Relaxed structures: HgZnTe2

In HgZnTe2, every Te atom was replaced by S or Se. Each began in the structure of HgZnTe2, and the atoms and the lattice relaxed within its symmetry.

HgZnTe2 (R3m), relaxed in r2SCAN (our DFT code):
{"group": "R3m", "cell": {"a": 4.479, "c": 22.038}, "sites": [["Hg", "3a", 0, 0, 0.9999], ["Te", "3a", 0, 0, 0.3829], ["Te", "3a", 0, 0, 0.872], ["Zn", "3a", 0, 0, 0.5028]]}

HgZnTe2 (R3m), relaxed in PBEsol+U (VASP):
{"group": "R3m", "cell": {"a": 4.441, "c": 21.782}, "sites": [["Hg", "3a", 0, 0, 0.0001], ["Te", "3a", 0, 0, 0.1284], ["Te", "3a", 0, 0, 0.617], ["Zn", "3a", 0, 0, 0.4969]]}

HgZnTe2 (R3m), relaxed in LAK (VASP):
{"group": "R3m", "cell": {"a": 4.57, "c": 22.492}, "sites": [["Hg", "3a", 0, 0, 0], ["Te", "3a", 0, 0, 0.1279], ["Te", "3a", 0, 0, 0.6171], ["Zn", "3a", 0, 0, 0.4975]]}

HgZnTe2 (R3m), relaxed in SCAN+rVV10 (VASP):
{"group": "R3m", "cell": {"a": 4.431, "c": 21.675}, "sites": [["Hg", "3a", 0, 0, 0.0001], ["Te", "3a", 0, 0, 0.382], ["Te", "3a", 0, 0, 0.8723], ["Zn", "3a", 0, 0, 0.5032]]}

HgZnTe2 (R3m), relaxed in HSE06 (VASP):
{"group": "R3m", "cell": {"a": 4.493, "c": 22.041}, "sites": [["Hg", "3a", 0, 0, 0.9997], ["Te", "3a", 0, 0, 0.1276], ["Te", "3a", 0, 0, 0.6179], ["Zn", "3a", 0, 0, 0.4973]]}

HgZnTe2 (R3m), relaxed in M06-SX (VASP):
{"group": "R3m", "cell": {"a": 4.471, "c": 22.037}, "sites": [["Hg", "3a", 0, 0, 0.9996], ["Te", "3a", 0, 0, 0.383], ["Te", "3a", 0, 0, 0.872], ["Zn", "3a", 0, 0, 0.5029]]}

HgZnS2 (R3m), relaxed in r2SCAN (our DFT code):
{"group": "R3m", "cell": {"a": 3.974, "c": 19.832}, "sites": [["Hg", "3a", 0, 0, 0.0019], ["S", "3a", 0, 0, 0.1291], ["S", "3a", 0, 0, 0.6141], ["Zn", "3a", 0, 0, 0.4975]]}

HgZnS2 (R3m), relaxed in SCAN+rVV10 (VASP):
{"group": "R3m", "cell": {"a": 3.949, "c": 19.673}, "sites": [["Hg", "3a", 0, 0, 0.0019], ["S", "3a", 0, 0, 0.1291], ["S", "3a", 0, 0, 0.6142], ["Zn", "3a", 0, 0, 0.4973]]}

HgZnSe2 (R3m), relaxed in r2SCAN (our DFT code):
{"group": "R3m", "cell": {"a": 4.171, "c": 20.681}, "sites": [["Hg", "3a", 0, 0, 0.9988], ["Se", "3a", 0, 0, 0.3848], ["Se", "3a", 0, 0, 0.8711], ["Zn", "3a", 0, 0, 0.5028]]}

HgZnSe2 (R3m), relaxed in PBEsol+U (VASP):
{"group": "R3m", "cell": {"a": 4.141, "c": 20.463}, "sites": [["Hg", "3a", 0, 0, 0.0012], ["Se", "3a", 0, 0, 0.1295], ["Se", "3a", 0, 0, 0.6149], ["Zn", "3a", 0, 0, 0.4969]]}

HgZnSe2 (R3m), relaxed in LAK (VASP):
{"group": "R3m", "cell": {"a": 4.248, "c": 21.057}, "sites": [["Hg", "3a", 0, 0, 0.9989], ["Se", "3a", 0, 0, 0.3851], ["Se", "3a", 0, 0, 0.871], ["Zn", "3a", 0, 0, 0.5025]]}

HgZnSe2 (R3m), relaxed in SCAN+rVV10 (VASP):
{"group": "R3m", "cell": {"a": 4.145, "c": 20.506}, "sites": [["Hg", "3a", 0, 0, 0.9988], ["Se", "3a", 0, 0, 0.3846], ["Se", "3a", 0, 0, 0.8712], ["Zn", "3a", 0, 0, 0.5029]]}

HgZnSe2 (R3m), relaxed in M06-SX (VASP):
{"group": "R3m", "cell": {"a": 4.163, "c": 20.704}, "sites": [["Hg", "3a", 0, 0, 0.9985], ["Se", "3a", 0, 0, 0.3849], ["Se", "3a", 0, 0, 0.8712], ["Zn", "3a", 0, 0, 0.5028]]}
